Relaxed structures: CrSiTe3

Sheets with different numbers of (0001) layers were taken from layered CrSiTe3, stacked as in the bulk. Indices refer to the conventional cell of the ordered crystal (R-3). Each sheet stands free in vacuum, and its atoms and in-plane lattice relaxed.

A sheet of CrSiTe3 (R-3), 1 layer, spin-polarized, relaxed in PBE+D3(BJ) (GPAW):
10
Lattice="6.7209 0 0 -3.3605 5.8205 0 0 0 16.4085" pbc="T T F"
Te 4.263 0 6.477
Te 1.229 2.129 6.477
Te -2.132 3.692 6.477
Si 0 0 7.067
Cr 3.36 1.94 8.204
Cr 0 3.88 8.204
Si 0 0 9.342
Te 2.458 0 9.932
Te -1.229 2.129 9.932
Te 2.132 3.692 9.932

A sheet of CrSiTe3 (R-3), 2 layers, spin-polarized, relaxed in PBE+D3(BJ) (GPAW):
20
Lattice="6.7279 0 0 -3.3639 5.8265 0 0 0 23.0203" pbc="T T F"
Te 1.222 2.134 6.447
Te -2.127 3.701 6.447
Te 0.904 5.818 6.447
Si 0 0 7.034
Cr 3.364 1.942 8.158
Cr 0 3.884 8.185
Si 0 0 9.31
Te 2.458 0.014 9.884
Te 5.487 2.122 9.884
Te 2.147 3.691 9.884
Te 0.906 1.928 13.137
Te -2.147 4.078 13.137
Te 1.241 5.647 13.137
Si 3.364 1.942 13.71
Cr 0 3.884 14.836
Cr 0 0 14.862
Si 3.364 1.942 15.986
Te -0.904 1.951 16.573
Te 2.127 4.068 16.573
Te -1.222 5.634 16.573
